Relaxed structures: BaSrSb4O12

In BaSrSb4O12, every Sb atom was replaced by As or Bi. Each began in the structure of BaSrSb4O12, and the atoms and the lattice relaxed within its symmetry.

BaSrAs4O12 (P2/m), relaxed in PBE (VASP):
{"group": "P2/m", "cell": {"a": 4.973, "b": 8.616, "c": 5.719, "beta": 90.09}, "sites": [["As", "2k", 0, 0.335, 0.5], ["As", "2l", 0.5, 0.1682, 0.5], ["Ba", "1a", 0, 0, 0], ["O", "2m", 0.3937, 0, 0.6869], ["O", "2n", 0.1187, 0.5, 0.3144], ["O", "4o", 0.1935, 0.1955, 0.3177], ["O", "4o", 0.3074, 0.3087, 0.6898], ["Sr", "1e", 0.5, 0.5, 0]]}

BaSrBi4O12 (P2/m), relaxed in PBE (VASP):
{"group": "P2/m", "cell": {"a": 5.652, "b": 9.824, "c": 5.668, "beta": 90.05}, "sites": [["Ba", "1a", 0, 0, 0], ["Bi", "2j", 0.5, 0.3355, 0], ["Bi", "2l", 0.5, 0.1687, 0.5], ["O", "2m", 0.2871, 0, 0.6157], ["O", "2n", 0.2879, 0.5, 0.1311], ["O", "4o", 0.2848, 0.3148, 0.6871], ["O", "4o", 0.2914, 0.1905, 0.1881], ["Sr", "1f", 0, 0.5, 0.5]]}

BaSrAs4O12 (P2/m), held on the lattice of BaSrSb4O12, relaxed in PBE (VASP):
{"group": "P2/m", "cell": {"a": 5.374, "b": 9.311, "c": 5.676, "beta": 90.06}, "sites": [["As", "2k", 0, 0.335, 0.5], ["As", "2l", 0.5, 0.1683, 0.5], ["Ba", "1a", 0, 0, 0], ["O", "2m", 0.4036, 0, 0.6898], ["O", "2n", 0.1074, 0.5, 0.3131], ["O", "4o", 0.1989, 0.2009, 0.3154], ["O", "4o", 0.3023, 0.3036, 0.6914], ["Sr", "1e", 0.5, 0.5, 0]]}
